Relaxed structures: SbAsS3

In SbAsS3, one S atom in 24 (2-fold site) was replaced by Cl, Se or Br. All runs used one cell of 40 atoms, in which the atoms and the lattice relaxed.

SbAsS3 (Pnma), relaxed in r2SCAN+D3(BJ):
{"group": "Pnma", "cell": {"a": 11.254, "b": 3.707, "c": 11.287}, "sites": [["As", "4c", 0.0449, 0.75, 0.6259], ["S", "4c", 0.0647, 0.25, 0.1266], ["S", "4c", 0.1188, 0.75, 0.4404], ["S", "4c", 0.1793, 0.25, 0.6963], ["Sb", "4c", 0.1752, 0.75, 0.0248]]}

SbAsS3 (Pnma), relaxed in rVV10:
{"group": "Pnma", "cell": {"a": 11.222, "b": 3.803, "c": 11.431}, "sites": [["As", "4c", 0.0435, 0.75, 0.6282], ["S", "4c", 0.0602, 0.25, 0.1284], ["S", "4c", 0.1237, 0.75, 0.441], ["S", "4c", 0.1782, 0.25, 0.7019], ["Sb", "4c", 0.174, 0.75, 0.0264]]}

SbAsS3 (Pnma), relaxed in HSE06+D3(BJ):
{"group": "Pnma", "cell": {"a": 11.087, "b": 3.667, "c": 10.87}, "sites": [["As", "4c", 0.045, 0.75, 0.3704], ["S", "4c", 0.066, 0.25, 0.8749], ["S", "4c", 0.1191, 0.75, 0.563], ["S", "4c", 0.1805, 0.25, 0.3016], ["Sb", "4c", 0.1761, 0.75, 0.9827]]}

Cl substituting for S (2-fold site) in SbAsS3 (Pnma), 1 in 24, relaxed in r2SCAN+D3(BJ):
40
Lattice="0 -7.4767 0 11.5262 0 0.0669 0.0681 3.7383 11.2598" pbc="T T T"
Sb 8.869 -4.665 0.321
Sb 1.058 -2.804 0.293
Sb 8.869 -0.943 0.321
S 4.169 -4.719 0.421
S 4.169 -0.888 0.421
As 5.556 -6.542 1.143
S 10.347 -2.804 1.528
As 6.229 -2.804 1.749
Cl 10.261 -6.542 1.805
S 7.538 -4.593 2.407
S 7.538 -1.014 2.407
S 2.751 -4.762 3.358
S 2.751 -0.845 3.358
As 1.372 0.935 3.886
As 0.546 -2.804 4.234
S 5.458 -2.804 4.427
S 5.469 0.935 4.558
S 10.645 -4.602 4.933
S 10.645 -1.006 4.933
Sb 4.023 -4.654 5.485
Sb 4.023 -0.954 5.485
Sb 7.879 0.935 5.819
Sb 8.162 -2.804 5.952
S 1.724 -2.804 6.128
S 1.88 0.935 6.083
As 11.358 -4.694 7.078
As 11.358 -0.914 7.078
S 7.08 -4.67 7.221
S 7.08 -0.937 7.221
S 9.925 0.935 7.676
S 9.92 -2.804 7.847
S 3.337 -2.804 8.962
S 3.264 0.935 9.074
As 4.683 -0.831 9.472
As 4.683 2.7 9.472
S 0.527 -0.957 10.082
S 0.527 2.826 10.082
S 6.995 -2.804 10.643
S 7.278 0.935 10.792
Sb 1.87 -2.804 11.123

Cl substituting for S (2-fold site) in SbAsS3 (Pnma), 1 in 24, relaxed in rVV10:
40
Lattice="0 -7.7255 0 11.2995 0 0.0082 0.0089 3.8627 11.351" pbc="T T T"
Sb 1.466 -2.897 0.055
Sb 9.016 -4.786 0.214
Sb 9.016 -1.008 0.214
S 4.263 -4.904 0.627
S 4.263 -0.89 0.627
As 5.843 -6.76 1.291
S 10.481 -2.897 1.412
Cl 10.492 -6.76 1.607
As 6.261 -2.897 1.634
S 7.636 -4.725 2.364
S 7.636 -1.069 2.364
S 2.13 -4.927 3.342
S 2.13 -0.867 3.342
S 5.063 -2.897 4.186
As 0.771 0.966 4.156
As 0.345 -2.897 4.316
S 5.084 0.966 4.265
S 10.033 -4.756 5.003
S 10.033 -1.038 5.003
Sb 3.749 -4.828 5.33
Sb 3.749 -0.966 5.33
Sb 7.572 0.966 5.904
Sb 7.743 -2.897 5.983
S 1.454 -2.897 6.325
S 1.563 0.966 6.34
S 6.474 -4.836 7.128
S 6.474 -0.958 7.128
As 10.894 -4.845 7.157
As 10.894 -0.949 7.157
S 9.408 0.966 7.87
S 9.398 -2.897 7.998
S 3.581 -2.897 9.023
S 3.57 0.966 9.156
As 4.968 -0.877 9.763
As 4.968 2.808 9.763
S 0.683 -0.955 9.989
S 0.683 2.886 9.989
S 7.063 -2.897 10.67
S 7.298 0.966 10.715
Sb 2.012 -2.897 11.091

Cl substituting for S (2-fold site) in SbAsS3 (Pnma), 1 in 24, relaxed in HSE06+D3(BJ):
40
Lattice="0 -7.4117 0 11.3182 0 0.06 0.0629 3.7059 10.7805" pbc="T T T"
Sb 8.8 -4.621 0.196
Sb 8.8 -0.938 0.196
Sb 1.17 -2.779 0.288
S 4.16 -4.672 0.489
S 4.16 -0.886 0.489
As 5.601 -6.485 1.152
S 10.212 -2.779 1.441
As 6.149 -2.779 1.565
Cl 10.12 -6.485 1.679
S 7.458 -4.553 2.271
S 7.458 -1.006 2.271
S 2.55 -4.725 3.238
S 2.55 -0.834 3.238
As 1.164 0.926 3.768
As 0.498 -2.779 4.03
S 5.25 -2.779 4.215
S 5.292 0.926 4.312
S 10.37 -4.56 4.702
S 10.37 -0.999 4.702
Sb 3.905 -4.616 5.301
Sb 3.905 -0.943 5.301
Sb 7.741 0.926 5.527
Sb 8.004 -2.779 5.627
S 1.695 0.926 5.946
S 1.615 -2.779 5.964
As 11.115 -4.653 6.841
As 11.115 -0.906 6.841
S 6.878 -4.624 6.874
S 6.878 -0.934 6.874
S 9.652 0.926 7.431
S 9.646 -2.779 7.572
S 3.412 -2.779 8.574
S 3.194 0.926 8.719
As 4.684 -0.737 9.082
As 4.684 2.59 9.082
S 0.596 -0.959 9.641
S 0.596 2.812 9.641
S 6.908 -2.779 10.087
S 7.195 0.926 10.191
Sb 2.012 -2.779 10.672

Se substituting for S (2-fold site) in SbAsS3 (Pnma), 1 in 24, relaxed in r2SCAN+D3(BJ):
40
Lattice="0 -7.4764 0 11.336 0 0.0707 0.0731 3.7382 11.3272" pbc="T T T"
Sb 9.273 -4.658 0.334
Sb 9.273 -0.95 0.334
S 4.287 -4.75 0.676
S 4.287 -0.857 0.676
As 5.858 -6.542 1.324
S 10.626 -2.804 1.365
Se 10.603 -6.542 1.61
As 6.33 -2.804 1.573
S 7.693 -4.578 2.273
S 7.693 -1.029 2.273
S 2.185 -4.574 3.472
S 2.185 -1.034 3.472
As 0.812 -2.804 4.123
S 4.937 0.935 4.284
S 5.085 -2.804 4.428
As 0.319 0.935 4.413
S 10.07 -4.759 5.05
S 10.07 -0.848 5.05
Sb 3.71 -4.696 5.447
Sb 3.71 -0.911 5.447
Sb 7.532 -2.804 5.938
Sb 7.796 0.935 6.054
S 1.38 -2.804 6.32
S 1.377 0.935 6.403
S 6.487 -4.678 7.172
As 10.873 -4.632 7.17
As 10.873 -0.975 7.17
S 6.487 -0.93 7.172
S 9.37 -2.804 7.844
S 9.372 0.935 8
S 3.742 -2.804 9.042
S 3.725 0.935 9.185
S 0.817 -0.94 9.827
S 0.817 2.809 9.827
As 5.224 -0.922 9.909
As 5.224 2.791 9.909
S 7.002 -2.804 10.672
S 7.067 0.935 10.727
Sb 2.098 -2.804 10.968
Sb 1.91 0.935 11.025

Se substituting for S (2-fold site) in SbAsS3 (Pnma), 1 in 24, relaxed in rVV10:
40
Lattice="0 -7.6525 0 11.2534 0 0.0523 0.0532 3.8262 11.4765" pbc="T T T"
Sb 9.23 -4.76 0.344
Sb 9.23 -0.979 0.344
S 4.208 -4.852 0.669
S 4.208 -0.887 0.669
As 5.884 -6.696 1.384
S 10.586 -2.87 1.439
Se 10.599 -6.696 1.636
As 6.204 -2.87 1.581
S 7.606 -4.702 2.344
S 7.606 -1.037 2.344
S 2.098 -4.698 3.449
S 2.098 -1.041 3.449
As 0.699 -2.87 4.18
S 4.954 0.957 4.284
S 5.064 -2.87 4.39
As 0.346 0.957 4.434
S 9.926 -4.859 5.115
S 9.926 -0.881 5.115
Sb 3.695 -4.799 5.464
Sb 3.695 -0.94 5.464
Sb 7.522 -2.87 6.058
Sb 7.705 0.957 6.118
S 1.417 -2.87 6.403
S 1.425 0.957 6.491
S 6.364 -4.781 7.255
As 10.81 -4.756 7.282
S 6.364 -0.958 7.255
As 10.81 -0.983 7.282
S 9.305 -2.87 8.047
S 9.294 0.957 8.143
S 3.701 -2.87 9.097
S 3.694 0.957 9.202
S 0.727 -0.954 9.962
As 5.188 -0.95 10.003
S 0.727 2.867 9.962
As 5.188 2.863 10.003
S 7.017 -2.87 10.81
S 7.048 0.957 10.854
Sb 2.055 -2.87 11.111
Sb 1.908 0.957 11.142

Se substituting for S (2-fold site) in SbAsS3 (Pnma), 1 in 24, relaxed in HSE06+D3(BJ):
40
Lattice="0 -7.389 0 11.1427 0 0.0707 0.0744 3.6945 10.9063" pbc="T T T"
Sb 9.097 -4.597 0.251
Sb 9.097 -0.944 0.251
S 4.212 -4.684 0.688
S 4.212 -0.857 0.688
As 5.801 -6.465 1.338
S 10.412 -2.771 1.337
Se 10.405 -6.465 1.541
As 6.172 -2.771 1.528
S 7.55 -4.539 2.215
S 7.55 -1.002 2.215
S 2.151 -4.535 3.321
S 2.151 -1.007 3.321
As 0.771 -2.771 3.949
S 4.863 0.924 4.147
As 0.358 0.924 4.197
S 4.984 -2.771 4.252
S 9.906 -4.694 4.822
S 9.906 -0.848 4.822
Sb 3.644 -4.635 5.318
Sb 3.644 -0.907 5.318
Sb 7.453 -2.771 5.645
Sb 7.662 0.924 5.725
S 1.369 -2.771 6.125
S 1.379 0.924 6.206
S 6.4 -4.623 6.881
As 10.693 -4.588 6.943
As 10.693 -0.954 6.943
S 6.4 -0.919 6.881
S 9.201 -2.771 7.596
S 9.2 0.924 7.707
S 3.657 -2.771 8.695
S 3.646 0.924 8.804
S 0.81 -0.929 9.494
As 5.133 -0.919 9.501
S 0.81 2.776 9.494
As 5.133 2.766 9.501
S 6.904 -2.771 10.242
S 6.948 0.924 10.282
Sb 2.057 -2.771 10.662
Sb 1.911 0.924 10.692

Br substituting for S (2-fold site) in SbAsS3 (Pnma), 1 in 24, relaxed in r2SCAN+D3(BJ):
40
Lattice="0 -7.4867 0 11.5291 0 0.1653 0.1724 3.7433 11.3433" pbc="T T T"
Sb 1.017 -2.808 0.253
S 4.127 -4.726 0.444
Sb 8.827 -4.66 0.384
Sb 8.827 -0.955 0.384
S 4.127 -0.889 0.444
As 5.484 -6.551 1.181
S 10.311 -2.807 1.584
As 6.195 -2.808 1.855
Br 10.374 -6.551 1.985
S 7.51 -4.598 2.477
S 7.51 -1.016 2.477
S 2.858 -4.768 3.438
S 2.858 -0.847 3.438
As 1.488 0.936 3.971
As 0.622 -2.807 4.286
S 5.55 -2.807 4.524
S 5.549 0.936 4.666
S 10.727 -4.607 5.074
S 10.727 -1.008 5.074
Sb 4.1 -4.66 5.58
Sb 4.1 -0.955 5.58
Sb 7.949 0.936 5.926
Sb 8.235 -2.807 6.06
S 1.79 -2.808 6.185
S 1.982 0.936 6.171
As 11.413 -4.697 7.229
As 11.413 -0.918 7.229
S 7.15 -4.674 7.324
S 7.15 -0.941 7.324
S 9.98 0.936 7.803
S 9.976 -2.807 7.979
S 3.436 -2.807 9.043
S 3.382 0.936 9.161
As 4.784 -0.839 9.587
As 4.784 2.71 9.587
S 0.61 -0.946 10.106
S 0.61 2.818 10.106
S 7.061 -2.807 10.79
S 7.345 0.936 10.951
Sb 1.92 -2.808 11.165

Br substituting for S (2-fold site) in SbAsS3 (Pnma), 1 in 24, relaxed in rVV10:
40
Lattice="0 -7.7351 0 11.3188 0 0.1175 0.121 3.8675 11.4242" pbc="T T T"
Sb 1.404 -2.901 0.019
Sb 8.966 -4.78 0.293
Sb 8.966 -1.021 0.293
S 4.21 -4.914 0.631
S 4.21 -0.888 0.631
As 5.755 -6.768 1.325
S 10.448 -2.901 1.495
As 6.209 -2.901 1.726
Br 10.543 -6.768 1.825
S 7.584 -4.723 2.437
S 7.584 -1.078 2.437
S 2.277 -4.939 3.439
S 2.277 -0.862 3.439
As 0.926 0.967 4.248
S 5.18 -2.901 4.317
As 0.439 -2.901 4.355
S 5.193 0.967 4.404
S 10.155 -4.76 5.133
S 10.155 -1.041 5.133
Sb 3.846 -4.833 5.458
Sb 3.846 -0.968 5.458
Sb 7.663 0.967 6.001
Sb 7.857 -2.901 6.09
S 1.529 -2.901 6.37
S 1.68 0.967 6.446
S 6.59 -4.84 7.237
S 6.59 -0.961 7.237
As 10.979 -4.852 7.306
As 10.979 -0.949 7.306
S 9.497 0.967 7.992
S 9.483 -2.901 8.13
S 3.704 -2.901 9.066
S 3.688 0.967 9.227
As 5.074 -0.877 9.854
As 5.074 2.81 9.854
S 0.761 -0.95 10.01
S 0.761 2.883 10.01
S 7.135 -2.901 10.812
S 7.37 0.967 10.861
Sb 2.086 -2.901 11.101

Br substituting for S (2-fold site) in SbAsS3 (Pnma), 1 in 24, relaxed in HSE06+D3(BJ):
40
Lattice="0 -7.4136 0 11.3374 0 0.1475 0.1588 3.7068 10.8639" pbc="T T T"
Sb 8.765 -4.613 0.255
Sb 1.115 -2.78 0.267
Sb 8.765 -0.947 0.255
S 4.121 -4.67 0.497
S 4.121 -0.89 0.497
As 5.527 -6.487 1.178
S 10.183 -2.78 1.505
As 6.115 -2.78 1.648
Br 10.211 -6.487 1.86
S 7.428 -4.554 2.329
S 7.428 -1.006 2.329
S 2.673 -4.724 3.313
S 2.673 -0.837 3.313
As 1.297 0.927 3.843
As 0.574 -2.78 4.071
S 5.358 -2.78 4.321
S 5.39 0.927 4.419
S 10.475 -4.562 4.829
S 10.475 -0.998 4.829
Sb 3.995 -4.617 5.394
Sb 3.995 -0.943 5.394
Sb 7.831 0.927 5.634
Sb 8.091 -2.78 5.735
S 1.687 -2.78 6.006
S 1.796 0.927 6.026
S 6.969 -4.624 6.982
As 11.199 -4.65 6.975
S 6.969 -0.936 6.982
As 11.199 -0.91 6.975
S 9.735 0.927 7.548
S 9.728 -2.78 7.693
S 3.491 -2.78 8.644
S 3.273 0.927 8.807
As 4.764 -0.731 9.177
As 4.764 2.585 9.177
S 0.657 -0.949 9.683
S 0.657 2.803 9.683
S 6.971 -2.78 10.227
S 7.251 0.927 10.342
Sb 2.051 -2.78 10.717
